Relaxed structures: Fe2Pt3PdNi2

One point defect at a time was put into Fe2Pt3PdNi2: Fe-on-Ni antisite; Fe-on-Pd antisite. The perfect cell has 32 atoms. Its lattice was held, and the atoms relaxed.

A neutral Fe-on-Ni antisite in Fe2Pt3PdNi2 (Cmmm), 32-atom cell, spin-polarized, relaxed in PBE:
{"group": "C2/m", "cell": {"a": 14.7, "b": 7.738, "c": 10.66, "beta": 133.59}, "sites": [["Fe", "2b", 0, 0.5, 0], ["Fe", "8j", 0.1252, 0.2501, 0.7506], ["Fe", "8j", 0.1255, 0.2486, 0.2514], ["Ni", "2a", 0, 0, 0], ["Ni", "2c", 0, 0, 0.5], ["Ni", "2d", 0, 0.5, 0.5], ["Ni", "4i", 0.2495, 0.5, 0.0005], ["Ni", "4i", 0.2498, 0, 0.4996], ["Pd", "4i", 0.0006, 0, 0.7501], ["Pd", "4i", 0.0006, 0.5, 0.2506], ["Pt", "4i", 0.2494, 0.5, 0.7501], ["Pt", "4i", 0.2499, 0, 0.749], ["Pt", "8j", 0.1241, 0.25, 0.4992], ["Pt", "8j", 0.1243, 0.249, 0.9993]]}

A neutral Fe-on-Pd antisite in Fe2Pt3PdNi2 (Cmmm), 32-atom cell, spin-polarized, relaxed in PBE:
{"group": "Fmmm", "cell": {"a": 7.738, "b": 14.7, "c": 15.441}, "sites": [["Fe", "4a", 0, 0, 0], ["Fe", "16k", 0.25, 0.1246, 0.25], ["Fe", "16o", 0.242, 0.1237, 0], ["Ni", "16m", 0, 0.1241, 0.3741], ["Ni", "16m", 0, 0.1245, 0.1217], ["Pd", "4b", 0, 0, 0.5], ["Pd", "8c", 0, 0.25, 0.25], ["Pt", "8h", 0, 0.2472, 0.5], ["Pt", "8i", 0, 0, 0.2496], ["Pt", "16j", 0.25, 0.25, 0.1256], ["Pt", "16n", 0.2468, 0, 0.1223]]}
